Relaxed structures: Al2TaNbO8

Biaxial strain was applied to Al2TaNbO8 in the (001) plane. Positive strain is tensile. Indices refer to the conventional cell of the ordered crystal (Cm). The atoms and the rest of the lattice relaxed, so that the only stress is the imposed one.

Al2TaNbO8 (Cm), -1.5% biaxial strain in the (001) plane, relaxed in PBE (VASP):
{"group": "Cm", "cell": {"a": 12.075, "b": 3.744, "c": 6.579, "beta": 107.52}, "sites": [["Al", "2a", 0.2003, 0, 0.8221], ["Al", "2a", 0.2998, 0.5, 0.1808], ["Nb", "2a", 0.1051, 0, 0.2394], ["O", "2a", 0.0578, 0, 0.864], ["O", "2a", 0.1389, 0, 0.5253], ["O", "2a", 0.1428, 0.5, 0.2049], ["O", "2a", 0.2362, 0.5, 0.8561], ["O", "2a", 0.264, 0, 0.1425], ["O", "2a", 0.3571, 0, 0.7956], ["O", "2a", 0.361, 0.5, 0.4734], ["O", "2a", 0.4426, 0.5, 0.1335], ["Ta", "2a", 0.3947, 0.5, 0.7625]]}

Al2TaNbO8 (Cm), -0.75% biaxial strain in the (001) plane, relaxed in PBE (VASP):
{"group": "Cm", "cell": {"a": 12.167, "b": 3.773, "c": 6.55, "beta": 107.62}, "sites": [["Al", "2a", 0.2008, 0, 0.8197], ["Al", "2a", 0.2994, 0.5, 0.1775], ["Nb", "2a", 0.395, 0.5, 0.7625], ["O", "2a", 0.0572, 0, 0.8653], ["O", "2a", 0.1398, 0, 0.5263], ["O", "2a", 0.1426, 0.5, 0.2045], ["O", "2a", 0.2368, 0.5, 0.8581], ["O", "2a", 0.263, 0, 0.1432], ["O", "2a", 0.3575, 0, 0.7951], ["O", "2a", 0.3603, 0.5, 0.4751], ["O", "2a", 0.4425, 0.5, 0.1373], ["Ta", "2a", 0.1052, 0, 0.2356]]}

Al2TaNbO8 (Cm), +0.75% biaxial strain in the (001) plane, relaxed in PBE (VASP):
{"group": "Cm", "cell": {"a": 12.351, "b": 3.83, "c": 6.498, "beta": 107.85}, "sites": [["Al", "2a", 0.2014, 0, 0.823], ["Al", "2a", 0.2982, 0.5, 0.1795], ["Nb", "2a", 0.1049, 0, 0.234], ["O", "2a", 0.0568, 0, 0.8602], ["O", "2a", 0.1413, 0, 0.5245], ["O", "2a", 0.1417, 0.5, 0.2041], ["O", "2a", 0.2386, 0.5, 0.8582], ["O", "2a", 0.2616, 0, 0.1408], ["O", "2a", 0.3583, 0, 0.7963], ["O", "2a", 0.3585, 0.5, 0.4742], ["O", "2a", 0.4436, 0.5, 0.1373], ["Ta", "2a", 0.3951, 0.5, 0.768]]}

Al2TaNbO8 (Cm), +1.5% biaxial strain in the (001) plane, relaxed in PBE (VASP):
{"group": "Cm", "cell": {"a": 12.443, "b": 3.858, "c": 6.475, "beta": 107.96}, "sites": [["Al", "2a", 0.2025, 0, 0.8208], ["Al", "2a", 0.2981, 0.5, 0.1768], ["Nb", "2a", 0.3952, 0.5, 0.7676], ["O", "2a", 0.056, 0, 0.8615], ["O", "2a", 0.1412, 0.5, 0.2032], ["O", "2a", 0.1423, 0, 0.5256], ["O", "2a", 0.2392, 0.5, 0.8598], ["O", "2a", 0.2606, 0, 0.1412], ["O", "2a", 0.3579, 0.5, 0.4757], ["O", "2a", 0.3587, 0, 0.7964], ["O", "2a", 0.4436, 0.5, 0.141], ["Ta", "2a", 0.1048, 0, 0.2303]]}

Al2TaNbO8 (Cm), +1.5% biaxial strain in the (001) plane, other dimensions held, relaxed in PBE (VASP):
12
Lattice="6.5137 0.0003 -0.0004 5.371 3.6854 0.0001 -1.9269 -0.5974 6.2138" pbc="T T T"
O 2.829 0.877 0.868
O 10.956 3.398 0.859
Al 9.138 2.834 1.117
O 7.234 2.243 1.27
Nb 0.798 0.247 1.452
O 9.28 2.878 2.952
O 0.677 0.21 3.253
Ta 9.155 2.839 4.774
O 2.725 0.845 4.946
Al 0.808 0.251 5.113
O -0.989 -0.306 5.338
O 7.134 2.213 5.339
